Relaxed structures: SnMoS2Se2

In SnMoS2Se2, every Mo atom was replaced by W or Re. Each began in the structure of SnMoS2Se2, and the atoms and the lattice relaxed within its symmetry.

SnMoS2Se2 (P3m1), unstable to distortion according to a learned potential, relaxed in rev-vdW-DF2 (VASP):
{"group": "P3m1", "cell": {"a": 3.551, "c": 12.071}, "sites": [["Mo", "1a", 0, 0, 0.1129], ["S", "1a", 0, 0, 0.7618], ["S", "1b", "1/3", "2/3", 0.0001], ["Se", "1b", "1/3", "2/3", 0.4942], ["Se", "1c", "2/3", "1/3", 0.2461], ["Sn", "1c", "2/3", "1/3", 0.635]]}

SnWS2Se2 (P3m1), unstable to distortion according to a learned potential, relaxed in rev-vdW-DF2 (VASP):
{"group": "P3m1", "cell": {"a": 3.55, "c": 12.161}, "sites": [["S", "1a", 0, 0, 0.7612], ["S", "1b", "1/3", "2/3", 0.0007], ["Se", "1b", "1/3", "2/3", 0.4955], ["Se", "1c", "2/3", "1/3", 0.2446], ["Sn", "1c", "2/3", "1/3", 0.6351], ["W", "1a", 0, 0, 0.1129]]}

SnReS2Se2 (P3m1), spin-polarized, unstable to distortion according to a learned potential, relaxed in rev-vdW-DF2 (VASP):
{"group": "P3m1", "cell": {"a": 3.611, "c": 11.769}, "sites": [["Re", "1a", 0, 0, 0.1124], ["S", "1a", 0, 0, 0.7621], ["S", "1b", "1/3", "2/3", 0.0094], ["Se", "1b", "1/3", "2/3", 0.4908], ["Se", "1c", "2/3", "1/3", 0.2416], ["Sn", "1c", "2/3", "1/3", 0.6336]]}
